Relaxed structures: Sc5Co4Pd

Films of Sc5Co4Pd with (110) faces were cut to different thicknesses. Each has the bulk's composition, and bare surfaces. Indices refer to the conventional cell of the ordered crystal (P4/mmm). The in-plane lattice was held at the bulk's, and all atoms relaxed.

Sc5Co4Pd (P4/mmm), relaxed in PBEsol:
{"group": "P4/mmm", "cell": {"a": 3.075, "c": 15.94}, "sites": [["Co", "2h", 0.5, 0.5, 0.0974], ["Co", "2h", 0.5, 0.5, 0.2934], ["Pd", "1d", 0.5, 0.5, 0.5], ["Sc", "1a", 0, 0, 0], ["Sc", "2g", 0, 0, 0.1943], ["Sc", "2g", 0, 0, 0.3885]]}

Sc5Co4Pd (P4/mmm), relaxed in r2SCAN+rVV10:
{"group": "P4/mmm", "cell": {"a": 3.092, "c": 16.013}, "sites": [["Co", "2h", 0.5, 0.5, 0.0973], ["Co", "2h", 0.5, 0.5, 0.2933], ["Pd", "1d", 0.5, 0.5, 0.5], ["Sc", "1a", 0, 0, 0], ["Sc", "2g", 0, 0, 0.1944], ["Sc", "2g", 0, 0, 0.389]]}

The (110) surface of Sc5Co4Pd (P4/mmm), 4.3 Å film, relaxed in r2SCAN:
20
Lattice="16.0769 0 0 0 4.3859 0 0 0 15.1642" pbc="T T F"
Sc 0 2.193 6.351
Sc 3.317 2.193 6.364
Sc 6.37 2.193 6.352
Sc 9.707 2.193 6.352
Sc 12.759 2.193 6.364
Pd 8.038 0 6.626
Co 4.915 0 6.891
Co 11.162 0 6.891
Co 1.658 0 7.099
Co 14.419 0 7.099
Co 1.658 2.193 8.066
Co 14.419 2.193 8.066
Co 4.915 2.193 8.273
Co 11.162 2.193 8.273
Pd 8.038 2.193 8.538
Sc 0 0 8.813
Sc 3.317 0 8.8
Sc 6.37 0 8.812
Sc 9.707 0 8.812
Sc 12.759 0 8.8

The (110) surface of Sc5Co4Pd (P4/mmm), 4.3 Å film, relaxed in PBEsol:
20
Lattice="15.9393 0 0 0 4.3486 0 0 0 15.1642" pbc="T T F"
Sc 0 2.174 6.351
Sc 3.256 2.174 6.376
Sc 6.313 2.174 6.353
Sc 9.627 2.174 6.353
Sc 12.683 2.174 6.376
Pd 7.97 0 6.644
Co 4.858 0 6.914
Co 11.082 0 6.914
Co 1.621 0 7.069
Co 14.318 0 7.069
Co 1.621 2.174 8.095
Co 14.318 2.174 8.095
Co 4.858 2.174 8.25
Co 11.082 2.174 8.25
Pd 7.97 2.174 8.52
Sc 0 0 8.814
Sc 3.256 0 8.789
Sc 6.313 0 8.811
Sc 9.627 0 8.811
Sc 12.683 0 8.789

The (110) surface of Sc5Co4Pd (P4/mmm), 4.3 Å film, relaxed in r2SCAN+rVV10:
20
Lattice="16.0138 0 0 0 4.3723 0 0 0 15.1642" pbc="T T F"
Sc 0 2.186 6.341
Sc 6.337 2.186 6.347
Sc 9.677 2.186 6.347
Sc 3.285 2.186 6.361
Sc 12.729 2.186 6.361
Pd 8.007 0 6.636
Co 4.88 0 6.89
Co 11.134 0 6.89
Co 1.637 0 7.073
Co 14.377 0 7.073
Co 1.637 2.186 8.091
Co 14.377 2.186 8.091
Co 4.88 2.186 8.274
Co 11.134 2.186 8.274
Pd 8.007 2.186 8.528
Sc 0 0 8.823
Sc 3.285 0 8.803
Sc 6.337 0 8.817
Sc 9.677 0 8.817
Sc 12.729 0 8.803

The (110) surface of Sc5Co4Pd (P4/mmm), 6.5 Å film, relaxed in r2SCAN:
30
Lattice="16.0769 0 0 0 4.3859 0 0 0 17.3283" pbc="T T F"
Sc 0 2.193 6.448
Sc 3.156 2.193 6.45
Sc 6.259 2.193 6.361
Sc 9.818 2.193 6.361
Sc 12.921 2.193 6.45
Pd 8.038 0 6.544
Co 1.575 0 6.673
Co 4.755 0 6.666
Co 11.322 0 6.666
Co 14.502 0 6.673
Sc 0 0 8.664
Sc 3.155 0 8.664
Sc 6.273 0 8.664
Sc 9.804 0 8.664
Sc 12.921 0 8.664
Co 1.581 2.193 8.664
Co 4.787 2.193 8.664
Pd 8.038 2.193 8.664
Co 11.29 2.193 8.664
Co 14.496 2.193 8.664
Co 1.575 0 10.655
Co 4.755 0 10.663
Co 11.322 0 10.663
Co 14.502 0 10.655
Pd 8.038 0 10.785
Sc 0 2.193 10.88
Sc 3.156 2.193 10.879
Sc 12.921 2.193 10.879
Sc 6.259 2.193 10.967
Sc 9.818 2.193 10.967

The (110) surface of Sc5Co4Pd (P4/mmm), 6.5 Å film, relaxed in PBEsol:
30
Lattice="15.9393 0 0 0 4.3486 0 0 0 17.3283" pbc="T T F"
Sc 6.2 2.174 6.387
Sc 9.739 2.174 6.387
Sc 0 2.174 6.467
Sc 3.116 2.174 6.469
Sc 12.823 2.174 6.469
Pd 7.97 0 6.571
Co 1.557 0 6.687
Co 4.706 0 6.684
Co 11.233 0 6.684
Co 14.383 0 6.687
Sc 0 0 8.664
Sc 3.124 0 8.664
Sc 6.214 0 8.664
Sc 9.725 0 8.664
Sc 12.815 0 8.664
Co 1.565 2.174 8.664
Co 4.739 2.174 8.664
Pd 7.97 2.174 8.664
Co 11.201 2.174 8.664
Co 14.375 2.174 8.664
Co 1.557 0 10.642
Co 4.706 0 10.644
Co 11.233 0 10.644
Co 14.383 0 10.642
Pd 7.97 0 10.757
Sc 0 2.174 10.861
Sc 3.116 2.174 10.859
Sc 6.2 2.174 10.942
Sc 9.739 2.174 10.942
Sc 12.823 2.174 10.859

The (110) surface of Sc5Co4Pd (P4/mmm), 6.5 Å film, relaxed in r2SCAN+rVV10:
30
Lattice="16.0138 0 0 0 4.3723 0 0 0 17.3283" pbc="T T F"
Sc 0 2.186 6.447
Sc 3.145 2.186 6.448
Sc 6.238 2.186 6.358
Sc 9.776 2.186 6.358
Sc 12.869 2.186 6.448
Pd 8.007 0 6.552
Co 1.569 0 6.677
Co 4.738 0 6.67
Co 11.276 0 6.67
Co 14.445 0 6.677
Sc 0 0 8.664
Sc 3.145 0 8.664
Sc 6.251 0 8.664
Sc 9.763 0 8.664
Sc 12.869 0 8.664
Co 1.576 2.186 8.664
Co 4.769 2.186 8.664
Pd 8.007 2.186 8.664
Co 11.244 2.186 8.664
Co 14.438 2.186 8.664
Co 1.569 0 10.651
Co 4.738 0 10.659
Co 11.276 0 10.659
Co 14.445 0 10.651
Pd 8.007 0 10.777
Sc 0 2.186 10.881
Sc 3.145 2.186 10.88
Sc 12.869 2.186 10.88
Sc 6.238 2.186 10.971
Sc 9.776 2.186 10.971

The (110) surface of Sc5Co4Pd (P4/mmm), 8.7 Å film, relaxed in r2SCAN:
40
Lattice="16.0769 0 0 0 4.3859 0 0 0 19.4925" pbc="T T F"
Sc 6.253 2.193 6.31
Sc 9.824 2.193 6.31
Sc 0 2.193 6.442
Sc 3.161 2.193 6.429
Sc 12.916 2.193 6.429
Pd 8.038 0 6.521
Co 1.562 0 6.706
Co 4.751 0 6.679
Co 11.326 0 6.679
Co 14.514 0 6.706
Sc 6.268 0 8.626
Sc 9.808 0 8.626
Co 1.585 2.193 8.596
Co 4.778 2.193 8.578
Pd 8.038 2.193 8.574
Co 11.299 2.193 8.578
Co 14.492 2.193 8.596
Sc 0 0 8.678
Sc 3.156 0 8.67
Sc 12.921 0 8.67
Sc 0 2.193 10.815
Sc 3.156 2.193 10.823
Sc 12.921 2.193 10.823
Co 1.585 0 10.896
Co 4.778 0 10.914
Pd 8.038 0 10.918
Co 11.299 0 10.914
Co 14.492 0 10.896
Sc 6.268 2.193 10.866
Sc 9.808 2.193 10.866
Co 1.562 2.193 12.787
Co 4.751 2.193 12.814
Co 11.326 2.193 12.814
Co 14.514 2.193 12.787
Pd 8.038 2.193 12.971
Sc 0 0 13.05
Sc 3.161 0 13.063
Sc 12.916 0 13.063
Sc 6.253 0 13.183
Sc 9.824 0 13.183

The (110) surface of Sc5Co4Pd (P4/mmm), 8.7 Å film, relaxed in PBEsol:
40
Lattice="15.9393 0 0 0 4.3486 0 0 0 19.4925" pbc="T T F"
Sc 6.201 2.174 6.35
Sc 9.738 2.174 6.35
Sc 0 2.174 6.47
Sc 3.121 2.174 6.458
Sc 12.818 2.174 6.458
Pd 7.97 0 6.568
Co 1.55 0 6.735
Co 4.707 0 6.71
Co 11.233 0 6.71
Co 14.389 0 6.735
Sc 6.206 0 8.644
Sc 9.734 0 8.644
Co 1.569 2.174 8.592
Co 4.726 2.174 8.571
Pd 7.97 2.174 8.589
Co 11.213 2.174 8.571
Co 14.371 2.174 8.592
Sc 0 0 8.691
Sc 3.121 0 8.683
Sc 12.818 0 8.683
Sc 0 2.174 10.801
Sc 3.121 2.174 10.809
Sc 6.206 2.174 10.848
Sc 9.734 2.174 10.848
Sc 12.818 2.174 10.809
Co 1.569 0 10.9
Co 4.726 0 10.922
Pd 7.97 0 10.904
Co 11.213 0 10.922
Co 14.371 0 10.9
Co 1.55 2.174 12.757
Co 4.707 2.174 12.783
Co 11.233 2.174 12.783
Co 14.389 2.174 12.757
Pd 7.97 2.174 12.924
Sc 0 0 13.022
Sc 3.121 0 13.034
Sc 12.818 0 13.034
Sc 6.201 0 13.142
Sc 9.738 0 13.142

The (110) surface of Sc5Co4Pd (P4/mmm), 8.7 Å film, relaxed in r2SCAN+rVV10:
40
Lattice="16.0138 0 0 0 4.3723 0 0 0 19.4925" pbc="T T F"
Sc 6.232 2.186 6.309
Sc 9.781 2.186 6.309
Sc 0 2.186 6.442
Sc 3.149 2.186 6.429
Sc 12.864 2.186 6.429
Pd 8.007 0 6.534
Co 1.558 0 6.712
Co 4.733 0 6.685
Co 11.28 0 6.685
Co 14.456 0 6.712
Sc 6.246 0 8.631
Sc 9.768 0 8.631
Co 1.579 2.186 8.601
Co 4.761 2.186 8.583
Pd 8.007 2.186 8.58
Co 11.253 2.186 8.583
Co 14.435 2.186 8.601
Sc 0 0 8.682
Sc 3.145 0 8.674
Sc 12.869 0 8.674
Sc 0 2.186 10.811
Sc 3.145 2.186 10.819
Sc 12.869 2.186 10.819
Co 1.579 0 10.892
Co 4.761 0 10.91
Pd 8.007 0 10.913
Co 11.253 0 10.91
Co 14.435 0 10.892
Sc 6.246 2.186 10.862
Sc 9.768 2.186 10.862
Co 1.558 2.186 12.78
Co 4.733 2.186 12.807
Co 11.28 2.186 12.807
Co 14.456 2.186 12.78
Pd 8.007 2.186 12.959
Sc 0 0 13.05
Sc 3.149 0 13.064
Sc 12.864 0 13.064
Sc 6.232 0 13.184
Sc 9.781 0 13.184
